Crystal record: TaIr3O8 (Cmmm)

This crystal was built from TaNb3O8 (Cmmm; itself made from NbO2 by substitution) by replacing Nb by Ir.

PBE: plane-wave DFT (VASP), gave the structure
PET-OMat-S: machine-learned potential, relaxed for itself

Computing times, on virtual CPUs of a shared server
Method | k-points | One run
PBE (VASP) | 7×7×6 | 3.6 min on 2 CPUs
r2SCAN (VASP) | 7×7×6 | 1.7 min on 12 CPUs
HSE06 (VASP) | 4×4×3 | 12 min on 16 CPUs
PET-OMat-S | n/a | under 1 s on 1 CPU
One run is the wall time to compute the 12-atom cell from scratch, at fixed geometry with those k-points, plus any analysis of its bands, orbitals and charges, which differs between methods.

The density of states is a broadened average over interpolated bands, and can be 20% or more from the value at the Fermi level itself.

Method | Formation energy (eV/atom) | Volume per atom (Å³) | Bulk modulus (GPa) | Density of states within 0.4 eV of E_F (states/eV per atom)
PBE | −1.306 | 11.32 | n/a | 0.35
PET-OMat-S | n/a | 11.31 | 250 | n/a

It has no band gap in PBE, and the states at the Fermi level are mainly Ir d and O p.

At 0 K, PET-OMat-S finds no imaginary vibration in a supercell of 48 atoms.

The crystal is orthorhombic (Cmmm). Its primitive cell in extended XYZ format, in Å:
12
Lattice="3.3138 -3.2595 0 3.3138 3.2595 0 0 0 6.2903" pbc="T T T"
O 3.314 1.256 0
O 5.328 0 1.519
O 3.314 -1.256 0
O 1.3 0 1.519
O 3.314 1.27 3.145
O 5.328 0 4.771
O 3.314 -1.27 3.145
O 1.3 0 4.771
Ir 3.314 0 1.59
Ir 3.314 0 4.7
Ir 0 0 3.145
Ta 0 0 0